Relaxed structures: TiWO5

In TiWO5, every Ti atom was replaced by V, Sn or Hf. Each began in the structure of TiWO5, and the atoms and the lattice relaxed within its symmetry.

TiWO5 (Pmn21), relaxed in PBE (VASP):
{"group": "Pmn2_1", "cell": {"a": 3.814, "b": 3.918, "c": 12.692}, "sites": [["O", "2a", 0, 0.0119, 0.3267], ["O", "2a", 0, 0.4779, 0.848], ["O", "2a", 0, 0.5037, 0.1461], ["O", "2a", 0, 0.9861, 0.9917], ["O", "2a", 0, 0.9984, 0.6924], ["Ti", "2a", 0, 0.9371, 0.1456], ["W", "2a", 0, 0.9309, 0.8494]]}

VWO5 (Pmn21), spin-polarized, relaxed in PBE (VASP):
{"group": "Pmn2_1", "cell": {"a": 3.819, "b": 3.948, "c": 12.244}, "sites": [["O", "2a", 0, 0.0037, 0.6855], ["O", "2a", 0, 0.0097, 0.3201], ["O", "2a", 0, 0.478, 0.8496], ["O", "2a", 0, 0.5022, 0.1496], ["O", "2a", 0, 0.9857, 0.9975], ["V", "2a", 0, 0.913, 0.1486], ["W", "2a", 0, 0.9282, 0.8492]]}

SnWO5 (Pmn21), unstable to distortion according to a learned potential, relaxed in PBE (VASP):
{"group": "Pmn2_1", "cell": {"a": 3.817, "b": 3.893, "c": 13.661}, "sites": [["O", "2a", 0, 0.0115, 0.3337], ["O", "2a", 0, 0.483, 0.8505], ["O", "2a", 0, 0.4952, 0.1274], ["O", "2a", 0, 0.9892, 0.9864], ["O", "2a", 0, 0.9986, 0.7043], ["Sn", "2a", 0, 0.9946, 0.1422], ["W", "2a", 0, 0.942, 0.8555]]}

HfWO5 (Pmn21), unstable to distortion according to a learned potential, relaxed in PBE (VASP):
{"group": "Pmn2_1", "cell": {"a": 3.861, "b": 3.947, "c": 13.347}, "sites": [["Hf", "2a", 0, 0.9949, 0.1466], ["O", "2a", 0, 0.0201, 0.3294], ["O", "2a", 0, 0.4786, 0.8499], ["O", "2a", 0, 0.4953, 0.1304], ["O", "2a", 0, 0.9859, 0.9872], ["O", "2a", 0, 0.9973, 0.7028], ["W", "2a", 0, 0.9295, 0.8537]]}

SnWO5 (Pmn21), held on the lattice of TiWO5, relaxed in PBE (VASP):
{"group": "Pmn2_1", "cell": {"a": 3.814, "b": 3.918, "c": 12.692}, "sites": [["O", "2a", 0, 0.0403, 0.33], ["O", "2a", 0, 0.4506, 0.8488], ["O", "2a", 0, 0.4873, 0.1419], ["O", "2a", 0, 0.9766, 0.988], ["O", "2a", 0, 0.9937, 0.6967], ["Sn", "2a", 0, 0.9843, 0.1445], ["W", "2a", 0, 0.8996, 0.8502]]}
